Hexagonal Tm2NdCo9Ga6 from first principles

The starting structure is that of NdCo3Ga2 (P6/mmm), with the Nd on one of its sites replaced by Tm.

VASP relaxed the atoms and the lattice in PBE, with PBE PAW potentials (Co, Ga_d, Nd_3, Tm_3), a 520 eV cutoff, Gaussian smearing of 0.1 eV and 4×4×7 k-points along the computed cell's own vectors. The spins are collinear and spin–orbit coupling is left out, so no moment has an orbital part. An atom's moment is the part within a sphere round it, so the atoms' moments needn't add up to the cell's. In a test, such moments on V to Ni lay typically 0.2 to 0.4 μB from measured ordered moments. In a test, a search of spin orders like the one below ended with antiparallel spins for three in four known antiferromagnets, and with parallel ones for seven in eight ferromagnets.

Computing times, on virtual CPUs of a shared server
Method | k-points | Work | Runs | Total CPU time
PBE (VASP) | 4×4×7 | 1 cell of 18 atoms, relaxed | 4 | 2.1 h
A total includes any relaxation, mostly from another method's geometry, and further runs for band edges, spin states, other properties or references, whose cells and meshes can differ.

The 4f electrons of Nd are frozen in the core, as in Nd³⁺, so no computed moment includes theirs. By Hund's rules the free ion has 3.27 μB, from spin and orbit together, and a crystal's field can lower that. The 4f electrons of Tm are frozen in the core, as in Tm³⁺, so no computed moment includes theirs. By Hund's rules the free ion has 7 μB, from spin and orbit together, and a crystal's field can lower that. The PBE formation energy is against the pure elements, each relaxed by the same method, and has no fitted corrections. In a test on known compounds, such values lay typically 0.05 eV per atom from measured enthalpies, and over 0.18 in one case of ten. It doesn't show whether the crystal is stable against other compounds.

Property | Method and value
Net spin moment of the 18-atom cell, without the 4f electrons of Nd and Tm | PBE gives 3.08 μB
Formation energy | PBE gives −0.361 eV/atom
Volume | PBE gives 14.87 Å³ per atom

In PBE the state given has parallel spins, and no gap or one of under 0.1 eV. Its spins started with sizes of 2.5 μB on Co. The crystal was first relaxed from a start with parallel spins, and one other pattern of signs was then tried at that geometry. The first state is the one given. The other had antiparallel spins that don't cancel, with a net moment of 1.15 μB for this cell, and lay 2 meV per atom of Co above it. So small a difference leaves the true order open. The relaxation kept the symmetry of the atoms and their starting spins. Any distortions of under 0.02 Å were then averaged out.

The crystal is hexagonal (P6/mmm). Its 18-atom cell in JSON:
{"lattice_angstrom": [[8.991, 0.0, 0.0], [-4.4955, 7.7865, 0.0], [0.0, 0.0, 3.8243]], "species": ["Co", "Co", "Co", "Co", "Co", "Co", "Co", "Co", "Co", "Ga", "Ga", "Ga", "Ga", "Ga", "Ga", "Nd", "Tm", "Tm"], "fractional": [[0.5, 0.5, 0.0], [0.5, 0.0, 0.0], [0.0, 0.5, 0.0], [0.8148, 0.1852, 0.0], [0.8148, 0.6295, 0.0], [0.3705, 0.1852, 0.0], [0.1852, 0.8148, 0.0], [0.6295, 0.8148, 0.0], [0.1852, 0.3705, 0.0], [0.6799, 0.6799, 0.5], [0.3201, 0.0, 0.5], [0.0, 0.3201, 0.5], [0.3201, 0.3201, 0.5], [0.6799, 0.0, 0.5], [0.0, 0.6799, 0.5], [0.0, 0.0, 0.0], [0.6667, 0.3333, 0.5], [0.3333, 0.6667, 0.5]]}

Spin moments in μB, without the 4f electrons of Nd and Tm, in the same order of atoms:
PBE: 0.80 0.80 0.80 0.20 0.20 0.20 0.20 0.20 0.20 −0.02 −0.02 −0.02 −0.02 −0.02 −0.02 −0.06 −0.09 −0.09